Relaxed structures: In4Te2SeS

One point defect at a time was put into In4Te2SeS: S vacancy; In-on-Se antisite. The perfect cell has 32 atoms. Its lattice was held, and the atoms relaxed.

In4Te2SeS (P3m1), relaxed in PBE+D3(BJ) (VASP):
{"group": "P3m1", "cell": {"a": 4.147, "c": 16.886}, "sites": [["In", "1a", 0, 0, 0.1504], ["In", "1a", 0, 0, 0.3156], ["In", "1c", "2/3", "1/3", 0.6816], ["In", "1c", "2/3", "1/3", 0.8464], ["S", "1c", "2/3", "1/3", 0.0907], ["Se", "1a", 0, 0, 0.9182], ["Te", "1a", 0, 0, 0.5931], ["Te", "1c", "2/3", "1/3", 0.4039]]}

A neutral S vacancy in In4Te2SeS (P3m1), 32-atom cell, relaxed in PBE+D3(BJ) (VASP):
{"group": "P3m1", "cell": {"a": 8.295, "c": 16.886}, "sites": [["In", "1a", 0, 0, 0.6831], ["In", "1a", 0, 0, 0.8481], ["In", "1c", "2/3", "1/3", 0.1452], ["In", "1c", "2/3", "1/3", 0.3092], ["In", "3d", 0.0003, 0.5002, 0.6865], ["In", "3d", 0.0003, 0.5002, 0.8526], ["In", "3d", 0.1492, 0.2983, 0.1393], ["In", "3d", 0.158, 0.3159, 0.31], ["S", "3d", 0.0027, 0.5014, 0.0926], ["Se", "1c", "2/3", "1/3", 0.9232], ["Se", "3d", 0.1643, 0.3287, 0.9244], ["Te", "1a", 0, 0, 0.4121], ["Te", "1c", "2/3", "1/3", 0.5972], ["Te", "3d", 0.0033, 0.5017, 0.3948], ["Te", "3d", 0.1678, 0.3355, 0.5967]]}

A neutral In-on-Se antisite in In4Te2SeS (P3m1), 32-atom cell, spin-polarized, relaxed in PBE+D3(BJ) (VASP):
{"group": "P3m1", "cell": {"a": 8.295, "c": 16.886}, "sites": [["In", "1a", 0, 0, 0.6827], ["In", "1a", 0, 0, 0.8481], ["In", "1c", "2/3", "1/3", 0.1598], ["In", "1c", "2/3", "1/3", 0.3234], ["In", "1c", "2/3", "1/3", 0.9374], ["In", "3d", 0.005, 0.5025, 0.6816], ["In", "3d", 0.005, 0.5025, 0.8482], ["In", "3d", 0.1671, 0.3342, 0.1445], ["In", "3d", 0.1685, 0.337, 0.3113], ["S", "1a", 0, 0, 0.0878], ["S", "3d", 0.5067, 0.0133, 0.0877], ["Se", "3d", 0.1665, 0.333, 0.9199], ["Te", "1a", 0, 0, 0.3978], ["Te", "1c", "2/3", "1/3", 0.5958], ["Te", "3d", 0.007, 0.5035, 0.4042], ["Te", "3d", 0.1651, 0.3302, 0.5916]]}
